Relaxed structures: NbZrSi2O8

In NbZrSi2O8 at 1.5 GPa, every Nb atom was replaced by Ge, Sn or Ta. Each began in the structure of NbZrSi2O8, and the atoms and the lattice relaxed at 1.5 GPa within its symmetry.

NbZrSi2O8 (Amm2), at 1.5 GPa, relaxed in PBE (SIESTA):
{"group": "Amm2", "cell": {"a": 3.684, "b": 5.967, "c": 12.367}, "sites": [["Nb", "2a", 0, 0, 0.5365], ["O", "2b", 0.5, 0, 0.0966], ["O", "2b", 0.5, 0, 0.2932], ["O", "2b", 0.5, 0, 0.5947], ["O", "2b", 0.5, 0, 0.7932], ["O", "4d", 0, 0.2348, 0.4326], ["O", "4d", 0, 0.2474, 0.6744], ["Si", "4e", 0.5, 0.2475, 0.2227], ["Zr", "2a", 0, 0, 0.0264]]}

GeZrSi2O8 (Amm2), at 1.5 GPa, relaxed in PBE (SIESTA):
{"group": "Amm2", "cell": {"a": 3.631, "b": 5.867, "c": 11.879}, "sites": [["Ge", "2a", 0, 0, 0.5408], ["O", "2b", 0.5, 0, 0.0921], ["O", "2b", 0.5, 0, 0.293], ["O", "2b", 0.5, 0, 0.5972], ["O", "2b", 0.5, 0, 0.8024], ["O", "4d", 0, 0.2165, 0.435], ["O", "4d", 0, 0.2404, 0.6743], ["Si", "4e", 0.5, 0.2496, 0.7208], ["Zr", "2a", 0, 0, 0.0144]]}

SnZrSi2O8 (Amm2), at 1.5 GPa, relaxed in PBE (SIESTA):
{"group": "Amm2", "cell": {"a": 3.693, "b": 5.965, "c": 12.458}, "sites": [["O", "2b", 0.5, 0, 0.0945], ["O", "2b", 0.5, 0, 0.2906], ["O", "2b", 0.5, 0, 0.6033], ["O", "2b", 0.5, 0, 0.7953], ["O", "4d", 0, 0.2445, 0.4292], ["O", "4d", 0, 0.2496, 0.6768], ["Si", "4e", 0.5, 0.2495, 0.7226], ["Sn", "2a", 0, 0, 0.5354], ["Zr", "2a", 0, 0, 0.0237]]}

TaZrSi2O8 (Amm2), at 1.5 GPa, relaxed in PBEsol (VASP):
{"group": "Amm2", "cell": {"a": 3.651, "b": 5.896, "c": 12.007}, "sites": [["O", "2b", 0.5, 0, 0.1006], ["O", "2b", 0.5, 0, 0.298], ["O", "2b", 0.5, 0, 0.5913], ["O", "2b", 0.5, 0, 0.7939], ["O", "4d", 0, 0.2345, 0.4267], ["O", "4d", 0, 0.2458, 0.6753], ["Si", "4e", 0.5, 0.2453, 0.2252], ["Ta", "2a", 0, 0, 0.5348], ["Zr", "2a", 0, 0, 0.027]]}

TaZrSi2O8 (Amm2), at 1.5 GPa, relaxed in PBE (SIESTA):
{"group": "Amm2", "cell": {"a": 3.715, "b": 6.033, "c": 12.228}, "sites": [["O", "2b", 0.5, 0, 0.0968], ["O", "2b", 0.5, 0, 0.2958], ["O", "2b", 0.5, 0, 0.5884], ["O", "2b", 0.5, 0, 0.7931], ["O", "4d", 0, 0.2334, 0.4333], ["O", "4d", 0, 0.2449, 0.6733], ["Si", "4e", 0.5, 0.2458, 0.2246], ["Ta", "2a", 0, 0, 0.5362], ["Zr", "2a", 0, 0, 0.0274]]}
